Relaxed structures: TiMn5Sn2

Biaxial strain was applied to TiMn5Sn2 in the (100) plane. Positive strain is tensile. Indices refer to the conventional cell of the ordered crystal (Amm2). The atoms and the rest of the lattice relaxed, so that the only stress is the imposed one.

TiMn5Sn2 (Amm2), -1.5% biaxial strain in the (100) plane, spin-polarized, relaxed in PBE (VASP) (doubtful):
{"group": "Amm2", "cell": {"a": 4.422, "b": 5.639, "c": 9.181}, "sites": [["Mn", "2b", 0.5, 0, 0.8661], ["Mn", "4d", 0, 0.2343, 0.9073], ["Mn", "4e", 0.5, 0.2431, 0.092], ["Sn", "2a", 0, 0, 0.658], ["Sn", "2b", 0.5, 0, 0.3442], ["Ti", "2a", 0, 0, 0.133]]}

TiMn5Sn2 (Amm2), +1.5% biaxial strain in the (100) plane, spin-polarized, relaxed in PBE (VASP) (doubtful):
{"group": "Amm2", "cell": {"a": 4.344, "b": 5.811, "c": 9.46}, "sites": [["Mn", "2b", 0.5, 0, 0.8696], ["Mn", "4d", 0, 0.2327, 0.9088], ["Mn", "4e", 0.5, 0.2416, 0.0896], ["Sn", "2a", 0, 0, 0.6616], ["Sn", "2b", 0.5, 0, 0.3425], ["Ti", "2a", 0, 0, 0.1296]]}

TiMn5Sn2 (Amm2), +3% biaxial strain in the (100) plane, spin-polarized, relaxed in PBE (VASP) (doubtful):
{"group": "Amm2", "cell": {"a": 4.308, "b": 5.897, "c": 9.6}, "sites": [["Mn", "2b", 0.5, 0, 0.8717], ["Mn", "4d", 0, 0.232, 0.9095], ["Mn", "4e", 0.5, 0.2411, 0.0883], ["Sn", "2a", 0, 0, 0.6634], ["Sn", "2b", 0.5, 0, 0.3415], ["Ti", "2a", 0, 0, 0.1278]]}

TiMn5Sn2 (Amm2), +3% biaxial strain in the (100) plane, other dimensions held, spin-polarized, relaxed in PBE (VASP) (doubtful):
{"group": "Amm2", "cell": {"a": 4.383, "b": 5.897, "c": 9.6}, "sites": [["Mn", "2b", 0.5, 0, 0.871], ["Mn", "4d", 0, 0.2331, 0.9083], ["Mn", "4e", 0.5, 0.2422, 0.0899], ["Sn", "2a", 0, 0, 0.6628], ["Sn", "2b", 0.5, 0, 0.3418], ["Ti", "2a", 0, 0, 0.1279]]}
